Relaxed structures: Ta5Mn4Ni

In Ta5Mn4Ni, every Mn atom was replaced by Cr or Hf. Each began in the structure of Ta5Mn4Ni, and the atoms and the lattice relaxed within its symmetry.

Ta5Mn4Ni (P4/mmm), relaxed in HISS:
{"group": "P4/mmm", "cell": {"a": 3.049, "c": 15.223}, "sites": [["Mn", "2h", 0.5, 0.5, 0.1003], ["Mn", "2h", 0.5, 0.5, 0.3011], ["Ni", "1d", 0.5, 0.5, 0.5], ["Ta", "1a", 0, 0, 0], ["Ta", "2g", 0, 0, 0.1995], ["Ta", "2g", 0, 0, 0.3979]]}

Ta5Cr4Ni (P4/mmm), relaxed in PBEsol:
{"group": "P4/mmm", "cell": {"a": 3.076, "c": 15.131}, "sites": [["Cr", "2h", 0.5, 0.5, 0.1006], ["Cr", "2h", 0.5, 0.5, 0.3042], ["Ni", "1d", 0.5, 0.5, 0.5], ["Ta", "1a", 0, 0, 0], ["Ta", "2g", 0, 0, 0.202], ["Ta", "2g", 0, 0, 0.3997]]}

Ta5Cr4Ni (P4/mmm), relaxed in HSE06:
{"group": "P4/mmm", "cell": {"a": 3.091, "c": 15.219}, "sites": [["Cr", "2h", 0.5, 0.5, 0.1015], ["Cr", "2h", 0.5, 0.5, 0.3064], ["Ni", "1d", 0.5, 0.5, 0.5], ["Ta", "1a", 0, 0, 0], ["Ta", "2g", 0, 0, 0.2011], ["Ta", "2g", 0, 0, 0.3974]]}

Ta5Cr4Ni (P4/mmm), relaxed in HISS:
{"group": "P4/mmm", "cell": {"a": 3.083, "c": 15.224}, "sites": [["Cr", "2h", 0.5, 0.5, 0.1017], ["Cr", "2h", 0.5, 0.5, 0.3069], ["Ni", "1d", 0.5, 0.5, 0.5], ["Ta", "1a", 0, 0, 0], ["Ta", "2g", 0, 0, 0.2007], ["Ta", "2g", 0, 0, 0.3968]]}

Ta5Hf4Ni (P4/mmm), relaxed in PBEsol:
{"group": "P4/mmm", "cell": {"a": 2.905, "c": 21.815}, "sites": [["Hf", "2h", 0.5, 0.5, 0.107], ["Hf", "2h", 0.5, 0.5, 0.3193], ["Ni", "1d", 0.5, 0.5, 0.5], ["Ta", "1a", 0, 0, 0], ["Ta", "2g", 0, 0, 0.2121], ["Ta", "2g", 0, 0, 0.4231]]}

Ta5Hf4Ni (P4/mmm), relaxed in HSE06:
{"group": "P4/mmm", "cell": {"a": 2.969, "c": 21.685}, "sites": [["Hf", "2h", 0.5, 0.5, 0.1068], ["Hf", "2h", 0.5, 0.5, 0.3219], ["Ni", "1d", 0.5, 0.5, 0.5], ["Ta", "1a", 0, 0, 0], ["Ta", "2g", 0, 0, 0.2135], ["Ta", "2g", 0, 0, 0.4239]]}

Ta5Hf4Ni (P4/mmm), relaxed in HISS:
{"group": "P4/mmm", "cell": {"a": 3.02, "c": 21.043}, "sites": [["Hf", "2h", 0.5, 0.5, 0.1071], ["Hf", "2h", 0.5, 0.5, 0.3219], ["Ni", "1d", 0.5, 0.5, 0.5], ["Ta", "1a", 0, 0, 0], ["Ta", "2g", 0, 0, 0.2148], ["Ta", "2g", 0, 0, 0.4233]]}
